Relaxed structures: BAsO4

Biaxial strain was applied to BAsO4 in the (110) plane. Positive strain is tensile. The atoms and the rest of the lattice relaxed, so that the only stress is the imposed one.

BAsO4 (I-4), relaxed in r2SCAN (VASP):
{"group": "I-4", "cell": {"a": 4.495, "c": 6.824}, "sites": [["As", "2d", 0, 0.5, 0.75], ["B", "2a", 0, 0, 0], ["O", "8g", 0.1588, 0.7761, 0.8827]]}

BAsO4 (I-4), relaxed in PBEsol+D3(BJ) (Quantum ESPRESSO):
{"group": "I-4", "cell": {"a": 4.463, "c": 6.8}, "sites": [["As", "2d", 0, 0.5, 0.75], ["B", "2a", 0, 0, 0], ["O", "8g", 0.1692, 0.2202, 0.8835]]}

BAsO4 (I-4), relaxed in HSE06 (VASP):
{"group": "I-4", "cell": {"a": 4.528, "c": 6.84}, "sites": [["As", "2d", 0, 0.5, 0.75], ["B", "2a", 0, 0, 0], ["O", "8g", 0.1511, 0.225, 0.8828]]}

BAsO4 (I-4), relaxed in LDA (SIESTA):
{"group": "I-4", "cell": {"a": 4.365, "c": 6.757}, "sites": [["As", "2d", 0, 0.5, 0.75], ["B", "2a", 0, 0, 0], ["O", "8g", 0.1804, 0.2176, 0.8831]]}

BAsO4 (I-4), -2.4% biaxial strain in the (110) plane, relaxed in r2SCAN (VASP):
{"group": "C2", "cell": {"a": 6.205, "b": 6.66, "c": 4.479, "beta": 133.82}, "sites": [["As", "2b", 0, 0.2521, 0.5], ["B", "2a", 0, 0.0009, 0], ["O", "4c", 0.1638, 0.1171, 0.3824], ["O", "4c", 0.2263, 0.8814, 0.0608]]}

BAsO4 (I-4), -2.4% biaxial strain in the (110) plane, relaxed in PBEsol (VASP):
{"group": "C2", "cell": {"a": 6.243, "b": 6.646, "c": 4.506, "beta": 133.82}, "sites": [["As", "2b", 0, 0.2523, 0.5], ["B", "2a", 0, 0.001, 0], ["O", "4c", 0.1654, 0.1167, 0.3823], ["O", "4c", 0.2246, 0.8817, 0.0575]]}

BAsO4 (I-4), -2.4% biaxial strain in the (110) plane, relaxed in HSE06 (VASP):
{"group": "C2", "cell": {"a": 6.251, "b": 6.676, "c": 4.508, "beta": 133.88}, "sites": [["As", "2b", 0, 0.2481, 0.5], ["B", "2a", 0, 0.9992, 0], ["O", "4c", 0.1584, 0.1185, 0.9312], ["O", "4c", 0.2199, 0.8829, 0.3768]]}

BAsO4 (I-4), -2.4% biaxial strain in the (110) plane, relaxed in LDA (SIESTA):
{"group": "C2", "cell": {"a": 6.025, "b": 6.596, "c": 4.357, "beta": 133.64}, "sites": [["As", "2b", 0, 0.2529, 0.5], ["B", "2a", 0, 0.001, 0], ["O", "4c", 0.1834, 0.1167, 0.3949], ["O", "4c", 0.2209, 0.8813, 0.0352]]}

BAsO4 (I-4), -1.2% biaxial strain in the (110) plane, relaxed in r2SCAN (VASP):
{"group": "C2", "cell": {"a": 6.281, "b": 6.742, "c": 4.487, "beta": 134.42}, "sites": [["As", "2b", 0, 0.251, 0.5], ["B", "2a", 0, 0.0005, 0], ["O", "4c", 0.1613, 0.1172, 0.3826], ["O", "4c", 0.2251, 0.8821, 0.0629]]}

BAsO4 (I-4), -1.2% biaxial strain in the (110) plane, relaxed in PBEsol (VASP):
{"group": "C2", "cell": {"a": 6.32, "b": 6.727, "c": 4.515, "beta": 134.42}, "sites": [["As", "2b", 0, 0.251, 0.5], ["B", "2a", 0, 0.0005, 0], ["O", "4c", 0.1629, 0.1168, 0.3825], ["O", "4c", 0.2234, 0.8824, 0.0597]]}

BAsO4 (I-4), -1.2% biaxial strain in the (110) plane, relaxed in HSE06 (VASP):
{"group": "C2", "cell": {"a": 6.327, "b": 6.758, "c": 4.518, "beta": 134.44}, "sites": [["As", "2b", 0, 0.2491, 0.5], ["B", "2a", 0, 0.9996, 0], ["O", "4c", 0.1548, 0.1178, 0.9287], ["O", "4c", 0.2225, 0.8828, 0.3765]]}

BAsO4 (I-4), -1.2% biaxial strain in the (110) plane, relaxed in LDA (SIESTA):
{"group": "C2", "cell": {"a": 6.099, "b": 6.677, "c": 4.36, "beta": 134.32}, "sites": [["As", "2b", 0, 0.2514, 0.5], ["B", "2a", 0, 0.0005, 0], ["O", "4c", 0.1819, 0.1168, 0.3964], ["O", "4c", 0.2192, 0.8822, 0.0362]]}

BAsO4 (I-4), +1.2% biaxial strain in the (110) plane, relaxed in r2SCAN (VASP):
{"group": "C2", "cell": {"a": 6.307, "b": 6.906, "c": 4.505, "beta": 134.43}, "sites": [["As", "2b", 0, 0.7508, 0.5], ["B", "2a", 0, 0.0004, 0], ["O", "4c", 0.1562, 0.8827, 0.9296], ["O", "4c", 0.2228, 0.1167, 0.3782]]}

BAsO4 (I-4), +1.2% biaxial strain in the (110) plane, relaxed in PBEsol (VASP):
{"group": "C2", "cell": {"a": 6.346, "b": 6.891, "c": 4.533, "beta": 134.43}, "sites": [["As", "2b", 0, 0.7509, 0.5], ["B", "2a", 0, 0.0004, 0], ["O", "4c", 0.1578, 0.8832, 0.9328], ["O", "4c", 0.2213, 0.1162, 0.3782]]}

BAsO4 (I-4), +1.2% biaxial strain in the (110) plane, relaxed in HSE06 (VASP):
{"group": "C2", "cell": {"a": 6.359, "b": 6.922, "c": 4.539, "beta": 134.45}, "sites": [["As", "2b", 0, 0.7507, 0.5], ["B", "2a", 0, 0.0004, 0], ["O", "4c", 0.1482, 0.8828, 0.9206], ["O", "4c", 0.2241, 0.1166, 0.3715]]}

BAsO4 (I-4), +1.2% biaxial strain in the (110) plane, relaxed in LDA (SIESTA):
{"group": "C2", "cell": {"a": 6.111, "b": 6.839, "c": 4.368, "beta": 134.36}, "sites": [["As", "2b", 0, 0.7489, 0.5], ["B", "2a", 0, 0.9995, 0], ["O", "4c", 0.1776, 0.8839, 0.3938], ["O", "4c", 0.2209, 0.1169, 0.0423]]}

BAsO4 (I-4), +2.4% biaxial strain in the (110) plane, relaxed in r2SCAN (VASP):
{"group": "C2", "cell": {"a": 6.258, "b": 6.988, "c": 4.514, "beta": 133.86}, "sites": [["As", "2b", 0, 0.7515, 0.5], ["B", "2a", 0, 0.0008, 0], ["O", "4c", 0.1535, 0.8827, 0.9242], ["O", "4c", 0.2218, 0.1161, 0.3736]]}

BAsO4 (I-4), +2.4% biaxial strain in the (110) plane, relaxed in PBEsol (VASP):
{"group": "C2", "cell": {"a": 6.298, "b": 6.973, "c": 4.543, "beta": 133.87}, "sites": [["As", "2b", 0, 0.7516, 0.5], ["B", "2a", 0, 0.0009, 0], ["O", "4c", 0.1551, 0.8832, 0.9274], ["O", "4c", 0.2203, 0.1156, 0.3736]]}

BAsO4 (I-4), +2.4% biaxial strain in the (110) plane, relaxed in PBEsol+D3(BJ) (Quantum ESPRESSO):
{"group": "C2", "cell": {"a": 6.206, "b": 6.964, "c": 4.479, "beta": 133.82}, "sites": [["As", "2b", 0, 0.7482, 0.5], ["B", "2a", 0, 0.9991, 0], ["O", "4c", 0.1628, 0.8849, 0.3806], ["O", "4c", 0.2259, 0.1165, 0.0613]]}

BAsO4 (I-4), +2.4% biaxial strain in the (110) plane, relaxed in HSE06 (VASP):
{"group": "C2", "cell": {"a": 6.312, "b": 7.004, "c": 4.55, "beta": 133.89}, "sites": [["As", "2b", 0, 0.7513, 0.5], ["B", "2a", 0, 0.0007, 0], ["O", "4c", 0.1452, 0.8828, 0.9151], ["O", "4c", 0.2232, 0.1162, 0.3668]]}

BAsO4 (I-4), +2.4% biaxial strain in the (110) plane, relaxed in LDA (SIESTA):
{"group": "C2", "cell": {"a": 6.047, "b": 6.92, "c": 4.372, "beta": 133.71}, "sites": [["As", "2b", 0, 0.7479, 0.5], ["B", "2a", 0, 0.9991, 0], ["O", "4c", 0.1749, 0.8847, 0.3896], ["O", "4c", 0.2241, 0.1168, 0.0472]]}

BAsO4 (I-4), +2.4% biaxial strain in the (110) plane, other dimensions held, relaxed in r2SCAN (VASP):
{"group": "C2", "cell": {"a": 6.358, "b": 6.988, "c": 4.55, "beta": 134.32}, "sites": [["As", "2b", 0, 0.7509, 0.5], ["B", "2a", 0, 0.0005, 0], ["O", "4c", 0.1493, 0.8829, 0.9212], ["O", "4c", 0.2237, 0.1164, 0.372]]}

BAsO4 (I-4), +2.4% biaxial strain in the (110) plane, other dimensions held, relaxed in PBEsol (VASP):
{"group": "C2", "cell": {"a": 6.397, "b": 6.973, "c": 4.578, "beta": 134.32}, "sites": [["As", "2b", 0, 0.751, 0.5], ["B", "2a", 0, 0.0005, 0], ["O", "4c", 0.1509, 0.8834, 0.9244], ["O", "4c", 0.2222, 0.1159, 0.3721]]}

BAsO4 (I-4), +2.4% biaxial strain in the (110) plane, other dimensions held, relaxed in HSE06 (VASP):
{"group": "C2", "cell": {"a": 6.404, "b": 7.004, "c": 4.583, "beta": 134.32}, "sites": [["As", "2b", 0, 0.7491, 0.5], ["B", "2a", 0, 0.9996, 0], ["O", "4c", 0.1403, 0.8836, 0.3651], ["O", "4c", 0.229, 0.1171, 0.0878]]}

BAsO4 (I-4), +2.4% biaxial strain in the (110) plane, other dimensions held, relaxed in LDA (SIESTA):
{"group": "C2", "cell": {"a": 6.173, "b": 6.92, "c": 4.418, "beta": 134.32}, "sites": [["As", "2b", 0, 0.7489, 0.5], ["B", "2a", 0, 0.9995, 0], ["O", "4c", 0.1707, 0.8842, 0.3882], ["O", "4c", 0.2224, 0.1166, 0.0506]]}
